Computed properties of Cd3ZnHgSe3Te2 (Cm)

This crystal was built from Cd3Zn2Se3Te2 (Cm; itself made from CdSe by substitution) by replacing 50% of the Zn by Hg in an ordered pattern.

We optimised the atoms and lattice with plane-wave r2SCAN in our DFT code, keeping the symmetry. We then ran the hybrid HSE06 (VASP) on the result. For comparison we relaxed it with PBEsol (our DFT code).

Computing times, on virtual CPUs of a shared AMD EPYC server
Method | k-points | One run
r2SCAN (our DFT code) | 6×5×6 | 2.7 min on 2 CPUs
PBEsol (our DFT code) | 6×5×6 | 3.1 min on 1 CPU
r2SCAN+D4 (VASP) | 6×5×6 | not given
HSE06 (VASP) | 3×3×3 | not given
HISS (our DFT code) | 4×3×4 | 1.9 min on 4 CPUs
One run is the wall time to compute the 10-atom cell from scratch, at fixed geometry with those k-points, plus any analysis of its bands, orbitals and charges, which differs between methods. Semilocal runs correct the energies, forces and stresses of HISS (our DFT code) for a coarse k-mesh, and a single run's time leaves them out.

Spin-orbit coupling is left out of the properties listed below, though the crystal holds Hg and Te.

{"space_group": "Cm (No. 8)", "abc_angstrom": [22.934, 4.382, 6.186], "angles": [90, 105.62, 90], "sites": [["Hg", "2a", 0.9899, 0, 0.0138], ["Zn", "2a", 0.3936, 0, 0.3854], ["Se", "2a", 0.8929, 0, 0.1767], ["Se", "2a", 0.306, 0, 0.5444], ["Se", "2a", 0.7068, 0, 0.9474], ["Cd", "2a", 0.8048, 0, 0.7913], ["Cd", "2a", 0.2083, 0, 0.1929], ["Cd", "2a", 0.6038, 0, 0.6255], ["Te", "2a", 0.4913, 0, 0.7294], ["Te", "2a", 0.1026, 0, 0.3432]]}

Method | Band gap (eV) | Formation energy (eV/atom) | Volume per atom (Å³) | Harmonic-mean electron mass (m_e)
r2SCAN | 0.40 | −0.590 | 29.94 | 0.066
HSE06 | 0.82 | n/a | n/a | n/a
PBEsol | 0.00 | −0.433 | 29.18 | n/a

In r2SCAN the valence edge is mainly Te p. The hybrid HISS in our DFT code disagrees on the band gap, giving 1.15 eV.

At 0 K, r2SCAN finds no imaginary vibration at the zone centre.